Relaxed structures: Au2In3Sn

In Au2In3Sn, one Sn atom in 4 was replaced by As, Cd or Bi. All runs used one cell of 24 atoms, in which the atoms and the lattice relaxed.

Au2In3Sn (R3m), relaxed in r2SCAN:
{"group": "R3m", "cell": {"a": 4.669, "c": 22.995}, "sites": [["Au", "3a", 0, 0, 0.0004], ["Au", "3a", 0, 0, 0.4998], ["In", "3a", 0, 0, 0.3733], ["In", "3a", 0, 0, 0.6247], ["In", "3a", 0, 0, 0.8771], ["Sn", "3a", 0, 0, 0.1248]]}

As substituting for Sn in Au2In3Sn (R3m), 1 in 4, relaxed in r2SCAN:
{"group": "R3m", "cell": {"a": 9.302, "c": 22.882}, "sites": [["As", "3a", 0, 0, 0.124], ["Au", "3a", 0, 0, 0.0018], ["Au", "3a", 0, 0, 0.5002], ["Au", "9b", 0.1668, 0.3336, 0.3334], ["Au", "9b", 0.1672, 0.3343, 0.833], ["In", "3a", 0, 0, 0.3738], ["In", "3a", 0, 0, 0.6245], ["In", "3a", 0, 0, 0.8775], ["In", "9b", 0, 0.5, 0.6247], ["In", "9b", 0.0027, 0.5013, 0.8761], ["In", "9b", 0.1673, 0.3347, 0.7076], ["Sn", "9b", 0.0007, 0.5004, 0.1245]]}

As substituting for Sn in Au2In3Sn (R3m), 1 in 4, relaxed in PBEsol:
{"group": "R3m", "cell": {"a": 9.264, "c": 22.693}, "sites": [["As", "3a", 0, 0, 0.1248], ["Au", "3a", 0, 0, 0.0022], ["Au", "3a", 0, 0, 0.5001], ["Au", "9b", 0.1669, 0.3337, 0.3334], ["Au", "9b", 0.168, 0.336, 0.8327], ["In", "3a", 0, 0, 0.3735], ["In", "3a", 0, 0, 0.6247], ["In", "3a", 0, 0, 0.8771], ["In", "9b", 0.0004, 0.5002, 0.6249], ["In", "9b", 0.0027, 0.5014, 0.8759], ["In", "9b", 0.1674, 0.3348, 0.7074], ["Sn", "9b", 0.1667, 0.3334, 0.4582]]}

Cd substituting for Sn in Au2In3Sn (R3m), 1 in 4, relaxed in r2SCAN:
{"group": "R3m", "cell": {"a": 9.33, "c": 22.856}, "sites": [["Au", "3a", 0, 0, 0.501], ["Au", "3a", 0, 0, 0.9995], ["Au", "9b", 0.0015, 0.5008, 0.4998], ["Au", "9b", 0.1681, 0.3362, 0.3334], ["Cd", "3a", 0, 0, 0.1248], ["In", "3a", 0, 0, 0.3731], ["In", "3a", 0, 0, 0.6251], ["In", "3a", 0, 0, 0.8764], ["In", "9b", 0.0069, 0.5034, 0.8753], ["In", "9b", 0.1669, 0.3338, 0.9584], ["In", "9b", 0.1696, 0.3391, 0.708], ["Sn", "9b", 0.0006, 0.5003, 0.1251]]}

Cd substituting for Sn in Au2In3Sn (R3m), 1 in 4, relaxed in PBEsol:
{"group": "R3m", "cell": {"a": 9.28, "c": 22.725}, "sites": [["Au", "3a", 0, 0, 0.5009], ["Au", "3a", 0, 0, 0.9995], ["Au", "9b", 0.0016, 0.5008, 0.4998], ["Au", "9b", 0.168, 0.336, 0.3334], ["Cd", "3a", 0, 0, 0.1249], ["In", "3a", 0, 0, 0.3731], ["In", "3a", 0, 0, 0.6251], ["In", "3a", 0, 0, 0.8764], ["In", "9b", 0.007, 0.5035, 0.8752], ["In", "9b", 0.1668, 0.3337, 0.9584], ["In", "9b", 0.1697, 0.3393, 0.7081], ["Sn", "9b", 0.0007, 0.5003, 0.1251]]}

Bi substituting for Sn in Au2In3Sn (R3m), 1 in 4, relaxed in r2SCAN:
{"group": "R3m", "cell": {"a": 9.378, "c": 23.044}, "sites": [["Au", "3a", 0, 0, 0.002], ["Au", "3a", 0, 0, 0.5], ["Au", "9b", 0.1669, 0.3339, 0.3331], ["Au", "9b", 0.1712, 0.3424, 0.8325], ["Bi", "3a", 0, 0, 0.875], ["In", "3a", 0, 0, 0.1228], ["In", "3a", 0, 0, 0.3752], ["In", "3a", 0, 0, 0.6263], ["In", "9b", 0.001, 0.5005, 0.3751], ["In", "9b", 0.0022, 0.5011, 0.1228], ["In", "9b", 0.1677, 0.3354, 0.9604], ["Sn", "9b", 0.167, 0.3341, 0.2089]]}

Bi substituting for Sn in Au2In3Sn (R3m), 1 in 4, relaxed in PBEsol:
{"group": "R3m", "cell": {"a": 9.33, "c": 22.888}, "sites": [["Au", "3a", 0, 0, 0.002], ["Au", "3a", 0, 0, 0.5003], ["Au", "9b", 0.1667, 0.3334, 0.3331], ["Au", "9b", 0.1707, 0.3414, 0.8325], ["Bi", "3a", 0, 0, 0.8749], ["In", "3a", 0, 0, 0.123], ["In", "3a", 0, 0, 0.3752], ["In", "3a", 0, 0, 0.6266], ["In", "9b", 0.0011, 0.5005, 0.375], ["In", "9b", 0.002, 0.501, 0.123], ["In", "9b", 0.1676, 0.3351, 0.9604], ["Sn", "9b", 0.1669, 0.3339, 0.2087]]}
